ScSiTe3 (R-3)

This crystal was modelled from ScSiSe3 (R-3; itself a constructed crystal) by replacing Se by Te.

The geometry is from HSE06+D3 (VASP, 450 eV cutoff) under symmetry constraints. Values from r2SCAN+D3(BJ) (VASP) and the machine-learned potential SevenNet-0+D3(BJ) follow a separate relaxation.

Computing times, on virtual CPUs of a shared AMD EPYC server
Method | k-points | One run
HSE06+D3 (VASP) | 3×3×3 | 9.6 min on 16 CPUs
r2SCAN+D3(BJ) (VASP) | 5×5×5 | 5.5 min on 4 CPUs
MN12-L (VASP) | 5×5×5 | 23 min on 4 CPUs
CAM-B3LYP (VASP) | 3×3×3 | 5.3 min on 16 CPUs
SevenNet-0+D3(BJ) | n/a | under 1 s on 1 CPU
One run is the wall time to compute the 10-atom cell from scratch, at fixed geometry with those k-points, plus any analysis of its bands, orbitals and charges, which differs between methods. Semilocal runs correct the energies, forces and stresses of HSE06+D3 (VASP) for a coarse k-mesh, and a single run's time leaves them out.

Spin-orbit coupling is left out of the properties listed below, though the crystal holds Te. HSE06+D3 (VASP): In tests on layered crystals, this functional mostly had a layer's own lattice within 1%, but put the layers 2 to 3% too far apart. The HSE06+D3 k-mesh is coarse, which can put its gap about 0.05 eV off.

Trigonal, R-3 (No. 148, hexagonal axes), with a = 6.997 Å, c = 21.907 Å
Si 6c (0, 0, 0.4479)
Sc 6c (0, 0, 0.1665)
Te 18f (0.3331, 0.0098, 0.2515)

At 0 K, SevenNet-0+D3(BJ) finds no imaginary vibration in a supercell of 80 atoms.

Band gap (eV): HSE06+D3 gives 1.31, r2SCAN+D3(BJ) gives 0.91
Formation energy (eV/atom): r2SCAN+D3(BJ) gives −0.810, SevenNet-0+D3(BJ) gives −0.696
Volume per atom (Å³): HSE06+D3 gives 30.96, r2SCAN+D3(BJ) gives 30.46, SevenNet-0+D3(BJ) gives 28.25
Bulk modulus (GPa): SevenNet-0+D3(BJ) gives 31
Harmonic-mean electron mass (m_e): r2SCAN+D3(BJ) gives 0.687
Harmonic-mean hole mass (m_e): r2SCAN+D3(BJ) gives 0.32

In HSE06+D3 the gap is indirect; the valence edge is mainly Te p; the conduction edge is mainly Sc d. CAM-B3LYP typically makes a semiconductor's gap 2.5 eV too wide. The hybrid CAM-B3LYP in the program VASP disagrees on the band gap, giving 3.84 eV. Rev-vdW-DF2 in the program Quantum ESPRESSO disagrees on the band gap, giving 0.55 eV. GLLB-SC in the program GPAW has no result, as it didn't converge within the allowed steps.

The measured lattice constant a is 6.996 Å (Pielnhofer et al., 2022), while HSE06+D3 gives 6.997 Å.